Relaxed structures: FePt3Ni12

Hydrostatic pressure was applied to FePt3Ni12. The atoms and the lattice relaxed at each pressure.

FePt3Ni12 (P4/mmm), spin-polarized, relaxed in r2SCAN (VASP):
{"group": "P4/mmm", "cell": {"a": 3.602, "c": 14.339}, "sites": [["Fe", "1a", 0, 0, 0], ["Ni", "1c", 0.5, 0.5, 0], ["Ni", "1d", 0.5, 0.5, 0.5], ["Ni", "2h", 0.5, 0.5, 0.2446], ["Ni", "4i", 0, 0.5, 0.1176], ["Ni", "4i", 0, 0.5, 0.3727], ["Pt", "1b", 0, 0, 0.5], ["Pt", "2g", 0, 0, 0.2467]]}

FePt3Ni12 (P4/mmm), at 2 GPa, spin-polarized, relaxed in r2SCAN (VASP):
{"group": "P4/mmm", "cell": {"a": 3.592, "c": 14.298}, "sites": [["Fe", "1a", 0, 0, 0], ["Ni", "1c", 0.5, 0.5, 0], ["Ni", "1d", 0.5, 0.5, 0.5], ["Ni", "2h", 0.5, 0.5, 0.2446], ["Ni", "4i", 0, 0.5, 0.1176], ["Ni", "4i", 0, 0.5, 0.3726], ["Pt", "1b", 0, 0, 0.5], ["Pt", "2g", 0, 0, 0.2466]]}

FePt3Ni12 (P4/mmm), at 2 GPa, spin-polarized, relaxed in PBEsol (VASP):
{"group": "P4/mmm", "cell": {"a": 3.565, "c": 14.233}, "sites": [["Fe", "1a", 0, 0, 0], ["Ni", "1c", 0.5, 0.5, 0], ["Ni", "1d", 0.5, 0.5, 0.5], ["Ni", "2h", 0.5, 0.5, 0.2445], ["Ni", "4i", 0, 0.5, 0.1174], ["Ni", "4i", 0, 0.5, 0.3728], ["Pt", "1b", 0, 0, 0.5], ["Pt", "2g", 0, 0, 0.2463]]}

FePt3Ni12 (P4/mmm), at 4 GPa, spin-polarized, relaxed in r2SCAN (VASP):
{"group": "P4/mmm", "cell": {"a": 3.582, "c": 14.257}, "sites": [["Fe", "1a", 0, 0, 0], ["Ni", "1c", 0.5, 0.5, 0], ["Ni", "1d", 0.5, 0.5, 0.5], ["Ni", "2h", 0.5, 0.5, 0.2446], ["Ni", "4i", 0, 0.5, 0.1175], ["Ni", "4i", 0, 0.5, 0.3726], ["Pt", "1b", 0, 0, 0.5], ["Pt", "2g", 0, 0, 0.2466]]}

FePt3Ni12 (P4/mmm), at 4 GPa, spin-polarized, relaxed in PBEsol (VASP):
{"group": "P4/mmm", "cell": {"a": 3.555, "c": 14.195}, "sites": [["Fe", "1a", 0, 0, 0], ["Ni", "1c", 0.5, 0.5, 0], ["Ni", "1d", 0.5, 0.5, 0.5], ["Ni", "2h", 0.5, 0.5, 0.2445], ["Ni", "4i", 0, 0.5, 0.1173], ["Ni", "4i", 0, 0.5, 0.3728], ["Pt", "1b", 0, 0, 0.5], ["Pt", "2g", 0, 0, 0.2463]]}

FePt3Ni12 (P4/mmm), at 6 GPa, spin-polarized, relaxed in r2SCAN (VASP):
{"group": "P4/mmm", "cell": {"a": 3.572, "c": 14.218}, "sites": [["Fe", "1a", 0, 0, 0], ["Ni", "1c", 0.5, 0.5, 0], ["Ni", "1d", 0.5, 0.5, 0.5], ["Ni", "2h", 0.5, 0.5, 0.2445], ["Ni", "4i", 0, 0.5, 0.1175], ["Ni", "4i", 0, 0.5, 0.3726], ["Pt", "1b", 0, 0, 0.5], ["Pt", "2g", 0, 0, 0.2465]]}

FePt3Ni12 (P4/mmm), at 6 GPa, spin-polarized, relaxed in PBEsol (VASP):
{"group": "P4/mmm", "cell": {"a": 3.546, "c": 14.158}, "sites": [["Fe", "1a", 0, 0, 0], ["Ni", "1c", 0.5, 0.5, 0], ["Ni", "1d", 0.5, 0.5, 0.5], ["Ni", "2h", 0.5, 0.5, 0.2444], ["Ni", "4i", 0, 0.5, 0.1173], ["Ni", "4i", 0, 0.5, 0.3728], ["Pt", "1b", 0, 0, 0.5], ["Pt", "2g", 0, 0, 0.2462]]}

FePt3Ni12 (P4/mmm), at 8 GPa, spin-polarized, relaxed in r2SCAN (VASP):
{"group": "P4/mmm", "cell": {"a": 3.563, "c": 14.181}, "sites": [["Fe", "1a", 0, 0, 0], ["Ni", "1c", 0.5, 0.5, 0], ["Ni", "1d", 0.5, 0.5, 0.5], ["Ni", "2h", 0.5, 0.5, 0.2445], ["Ni", "4i", 0, 0.5, 0.1174], ["Ni", "4i", 0, 0.5, 0.3726], ["Pt", "1b", 0, 0, 0.5], ["Pt", "2g", 0, 0, 0.2465]]}

FePt3Ni12 (P4/mmm), at 8 GPa, spin-polarized, relaxed in PBEsol (VASP):
{"group": "P4/mmm", "cell": {"a": 3.537, "c": 14.122}, "sites": [["Fe", "1a", 0, 0, 0], ["Ni", "1c", 0.5, 0.5, 0], ["Ni", "1d", 0.5, 0.5, 0.5], ["Ni", "2h", 0.5, 0.5, 0.2444], ["Ni", "4i", 0, 0.5, 0.1172], ["Ni", "4i", 0, 0.5, 0.3728], ["Pt", "1b", 0, 0, 0.5], ["Pt", "2g", 0, 0, 0.2462]]}
